Relaxed structures: PtAgCu2

The amount of Mn in PtAgCu2 was varied, by putting it in place of one Cu atom (next to 2 Ag, 6 Cu and 4 Pt) in cells of 32, 16 and 8 atoms. In each cell the atoms and the lattice relaxed.

Mn substituting for Cu (next to 2 Ag, 6 Cu and 4 Pt) in PtAgCu2 (Pmm2), 6.25% Mn, spin-polarized, relaxed in r2SCAN (VASP):
{"group": "Fmm2", "cell": {"a": 11.073, "b": 14.94, "c": 10.917}, "sites": [["Ag", "4a", 0, 0, 0.1137], ["Ag", "4a", 0, 0, 0.6181], ["Ag", "8b", 0.25, 0.25, 0.1174], ["Ag", "8c", 0, 0.2489, 0.1175], ["Ag", "8d", 0.25, 0, 0.6172], ["Cu", "4a", 0, 0, 0.8743], ["Cu", "8b", 0.25, 0.25, 0.3764], ["Cu", "8c", 0, 0.2495, 0.3763], ["Cu", "8d", 0.2463, 0, 0.8761], ["Cu", "16e", 0.1249, 0.1253, 0.9945], ["Cu", "16e", 0.1268, 0.1264, 0.4973], ["Mn", "4a", 0, 0, 0.3709], ["Pt", "16e", 0.1246, 0.1257, 0.761], ["Pt", "16e", 0.126, 0.125, 0.2624]]}

Mn substituting for Cu (next to 2 Ag, 6 Cu and 4 Pt) in PtAgCu2 (Pmm2), 6.25% Mn, spin-polarized, relaxed in PBEsol (VASP):
{"group": "Fmm2", "cell": {"a": 10.967, "b": 14.83, "c": 10.828}, "sites": [["Ag", "4a", 0, 0, 0.1145], ["Ag", "4a", 0, 0, 0.6177], ["Ag", "8b", 0.25, 0.25, 0.1179], ["Ag", "8c", 0, 0.249, 0.1182], ["Ag", "8d", 0.2499, 0, 0.6174], ["Cu", "4a", 0, 0, 0.8744], ["Cu", "8b", 0.25, 0.25, 0.3764], ["Cu", "8c", 0, 0.2498, 0.3765], ["Cu", "8d", 0.2475, 0, 0.8765], ["Cu", "16e", 0.1249, 0.1253, 0.9951], ["Cu", "16e", 0.1259, 0.126, 0.4973], ["Mn", "4a", 0, 0, 0.3703], ["Pt", "16e", 0.1248, 0.1254, 0.7602], ["Pt", "16e", 0.1255, 0.1245, 0.2617]]}

Mn substituting for Cu (next to 2 Ag, 6 Cu and 4 Pt) in PtAgCu2 (Pmm2), 12.5% Mn, spin-polarized, relaxed in r2SCAN (VASP):
{"group": "Fmm2", "cell": {"a": 7.522, "b": 11.083, "c": 10.906}, "sites": [["Ag", "4a", 0, 0, 0.2562], ["Ag", "4a", 0, 0, 0.7609], ["Ag", "8c", 0, 0.2499, 0.2578], ["Cu", "4a", 0, 0, 0.0004], ["Cu", "8c", 0, 0.2474, 0.9986], ["Cu", "16e", 0.2487, 0.1266, 0.8781], ["Mn", "4a", 0, 0, 0.5036], ["Pt", "16e", 0.2496, 0.1257, 0.6134]]}

Mn substituting for Cu (next to 2 Ag, 6 Cu and 4 Pt) in PtAgCu2 (Pmm2), 12.5% Mn, spin-polarized, relaxed in PBEsol (VASP):
{"group": "Fmm2", "cell": {"a": 7.433, "b": 10.98, "c": 10.836}, "sites": [["Ag", "4a", 0, 0, 0.2562], ["Ag", "4a", 0, 0, 0.76], ["Ag", "8c", 0, 0.2498, 0.2575], ["Cu", "4a", 0, 0, 0.9999], ["Cu", "8c", 0, 0.248, 0.9983], ["Cu", "16e", 0.2499, 0.1258, 0.8782], ["Mn", "4a", 0, 0, 0.5037], ["Pt", "16e", 0.2485, 0.1254, 0.6139]]}

Mn substituting for Cu (next to 2 Ag, 6 Cu and 4 Pt) in PtAgCu2 (Pmm2), 25% Mn, spin-polarized, relaxed in r2SCAN (VASP):
8
Lattice="-2.7842 3.7898 0 -2.7842 -3.7898 0 2.7842 0 5.4661" pbc="T T T"
Pt -2.784 0 0.123
Pt 0 0 0.123
Mn -1.392 -1.895 1.344
Cu -1.392 1.895 1.36
Cu -2.784 0 2.718
Cu 0 0 2.718
Ag -1.392 -1.895 4.046
Ag -1.392 1.895 3.966

Mn substituting for Cu (next to 2 Ag, 6 Cu and 4 Pt) in PtAgCu2 (Pmm2), 25% Mn, spin-polarized, relaxed in PBEsol (VASP):
8
Lattice="-2.7505 3.7455 0 -2.7505 -3.7455 0 2.7505 0 5.4185" pbc="T T T"
Pt -2.751 0 0.118
Pt 0 0 0.118
Mn -1.375 -1.873 1.331
Cu -1.375 1.873 1.357
Cu -2.751 0 2.69
Cu 0 0 2.69
Ag -1.375 -1.873 4.002
Ag -1.375 1.873 3.95
